Orthorhombic IrRuCu2Al4 from first principles

This crystal was derived from IrCoCu2Al4 (Cmm2; itself made from IrCuAl2 by substitution) by replacing Co by Ru.

Method
The geometry is from r2SCAN (our DFT code, 500 eV cutoff) under symmetry constraints. Values from PBEsol (our DFT code) and the machine-learned potential PET-OMat-S follow a separate relaxation.

Computing times, on virtual CPUs of a shared AMD EPYC server
Method | k-points | One run
r2SCAN (our DFT code) | 9×9×7 | 1.7 min on 1 CPU
PBEsol (our DFT code) | 9×9×7 | 54 s on 1 CPU
mBEEF (VASP) | 9×9×7 | not given
r2SCAN+SOC (our DFT code) | 9×9×7 | 3.8 min on 12 CPUs
HSE06 (our DFT code) | 7×7×6 | 83 s on 4 CPUs
PET-OMat-S | n/a | under 1 s on 1 CPU
One run is the wall time to compute the 8-atom cell from scratch, at fixed geometry with those k-points, plus any analysis of its bands, orbitals and charges, which differs between methods.

The resistivity is only the part that phonons cause in a perfect, ordered crystal, by the Boltzmann equation with harmonic phonons and no thermal expansion. In tests, half of 74 compounds measured 1.1 to 2 times r2SCAN's value, or 1.2 to 2.1 times PBEsol's, in part from their defects. A quarter measured more, carbides often several times as much, and a few about a third less than was computed. Spin-orbit coupling is left out, and can matter with Ir: in tests with Ta, W, Re, Ir and Pt, leaving it out put the resistivity 4 to 36% low. The mean over directions is the inverse of the mean conductivity, and is near a polycrystal's value.

Structure
The crystal is orthorhombic (Cmm2). Its primitive cell in POSCAR format:
IrRuCu2Al4
1.0
2.5393 -4.0456 0
2.5393 4.0456 0
0 0 5.1487
Al Ru Cu Ir
4 1 2 1
Direct
0 0.5 0.5026
0.5 0 0.5026
0 0 0.823
0.5 0.5 0.1762
0.5 0.5 0.6812
0 0.5 0.9983
0.5 0 0.9983
0 0 0.318

Stability
At 0 K, r2SCAN finds no imaginary vibration in a supercell of 144 atoms.

Properties
Method | Formation energy (eV/atom) | Volume per atom (Å³) | Resistivity from phonons at 300 K (mean over directions), in μΩ cm | Bulk modulus (GPa)
r2SCAN | −0.642 | 13.22 | 20.6 | n/a
PBEsol | −0.587 | 13.17 | 19.9 | 182
PET-OMat-S | −0.593 | 13.55 | n/a | 166

It has no band gap in r2SCAN. It has none in HSE06 either.